Relaxed structures: C2H6N10S2

In C2H6N10S2, every N atom was replaced by P or As. Each began in the structure of C2H6N10S2, and the atoms and the lattice relaxed within its symmetry.

C2H6N10S2 (P-1), relaxed in rVV10 (our DFT code):
{"group": "P-1", "cell": {"a": 5.477, "b": 5.824, "c": 7.076, "alpha": 93.47, "beta": 94.96, "gamma": 108.36}, "sites": [["C", "2i", 0.0794, 0.9218, 0.0119], ["H", "2i", 0.2493, 0.3031, 0.483], ["H", "2i", 0.445, 0.7252, 0.5494], ["H", "2i", 0.4973, 0.6335, 0.3294], ["N", "2i", 0.1607, 0.8525, 0.1772], ["N", "2i", 0.1737, 0.8201, 0.8667], ["N", "2i", 0.3029, 0.7095, 0.13], ["N", "2i", 0.3138, 0.6867, 0.9453], ["N", "2i", 0.452, 0.3752, 0.5241], ["S", "2i", 0.1484, 0.8459, 0.6238]]}

C2H6N10S2 (P-1), relaxed in PBEsol+D3(BJ) (VASP):
{"group": "P-1", "cell": {"a": 5.427, "b": 5.784, "c": 6.917, "alpha": 93.77, "beta": 95.82, "gamma": 108.61}, "sites": [["C", "2i", 0.0802, 0.9227, 0.0126], ["H", "2i", 0.2499, 0.2952, 0.4791], ["H", "2i", 0.436, 0.7216, 0.5555], ["H", "2i", 0.4862, 0.6384, 0.3278], ["N", "2i", 0.1648, 0.8541, 0.1811], ["N", "2i", 0.1749, 0.8216, 0.8648], ["N", "2i", 0.3078, 0.7138, 0.133], ["N", "2i", 0.3173, 0.6907, 0.9451], ["N", "2i", 0.4568, 0.3754, 0.5214], ["S", "2i", 0.1466, 0.8479, 0.6211]]}

C2H6N10S2 (P-1), relaxed in HSE06+D3(BJ) (our DFT code):
{"group": "P-1", "cell": {"a": 5.437, "b": 5.809, "c": 7.115, "alpha": 92.18, "beta": 96.13, "gamma": 107.66}, "sites": [["C", "2i", 0.0806, 0.9219, 0.0131], ["H", "2i", 0.2606, 0.2974, 0.4746], ["H", "2i", 0.4292, 0.7125, 0.5548], ["H", "2i", 0.4906, 0.6434, 0.337], ["N", "2i", 0.1677, 0.8557, 0.1768], ["N", "2i", 0.1711, 0.8187, 0.873], ["N", "2i", 0.3081, 0.7146, 0.1336], ["N", "2i", 0.3128, 0.6895, 0.9534], ["N", "2i", 0.4608, 0.3757, 0.5188], ["S", "2i", 0.1397, 0.8409, 0.6333]]}

C2H6P10S2 (P-1), unstable to distortion according to a learned potential, relaxed in PBEsol+D3(BJ) (VASP):
{"group": "P-1", "cell": {"a": 5.598, "b": 5.706, "c": 9.308, "alpha": 76.97, "beta": 79.77, "gamma": 69.92}, "sites": [["C", "2i", 0.105, 0.8903, 0.9979], ["H", "2i", 0.1447, 0.0143, 0.5363], ["H", "2i", 0.4404, 0.9245, 0.3117], ["H", "2i", 0.4624, 0.3613, 0.4589], ["P", "2i", 0.2471, 0.6641, 0.1468], ["P", "2i", 0.287, 0.7902, 0.8325], ["P", "2i", 0.3055, 0.2711, 0.1145], ["P", "2i", 0.3405, 0.3606, 0.8732], ["P", "2i", 0.395, 0.8883, 0.4702], ["S", "2i", 0.1013, 0.6502, 0.3638]]}

C2H6P10S2 (P-1), unstable to distortion according to a learned potential, relaxed in HSE06+D3(BJ) (our DFT code):
{"group": "P-1", "cell": {"a": 5.684, "b": 5.825, "c": 9.415, "alpha": 77.19, "beta": 80.11, "gamma": 68.86}, "sites": [["C", "2i", 0.1052, 0.8912, 0.9989], ["H", "2i", 0.1576, 0.9922, 0.5403], ["H", "2i", 0.4129, 0.9576, 0.3125], ["H", "2i", 0.4571, 0.3526, 0.4763], ["P", "2i", 0.2476, 0.6677, 0.1456], ["P", "2i", 0.288, 0.7872, 0.8375], ["P", "2i", 0.3083, 0.2835, 0.1107], ["P", "2i", 0.3435, 0.3684, 0.8742], ["P", "2i", 0.3985, 0.8946, 0.4661], ["S", "2i", 0.1096, 0.6595, 0.3587]]}
